Relaxed structures: Hf4ZnAlN2

In Hf4ZnAlN2, every N atom was replaced by C or O. Each began in the structure of Hf4ZnAlN2, and the atoms and the lattice relaxed within its symmetry.

Hf4ZnAlC2 (P-6m2), relaxed in PBEsol:
{"group": "P-6m2", "cell": {"a": 3.238, "c": 14.2}, "sites": [["Al", "1b", 0, 0, 0.5], ["C", "2h", "1/3", "2/3", 0.248], ["Hf", "2g", 0, 0, 0.1599], ["Hf", "2i", "2/3", "1/3", 0.336], ["Zn", "1e", "2/3", "1/3", 0]]}

Hf4ZnAlO2 (P-6m2), unstable to distortion according to a learned potential, relaxed in PBEsol (doubtful: it relaxed to a cell whose proportions differ from the given one's by over 8%):
{"group": "P-6m2", "cell": {"a": 3.153, "c": 14.137}, "sites": [["Al", "1b", 0, 0, 0.5], ["Hf", "2g", 0, 0, 0.1536], ["Hf", "2i", "2/3", "1/3", 0.3408], ["O", "2h", "1/3", "2/3", 0.2461], ["Zn", "1e", "2/3", "1/3", 0]]}
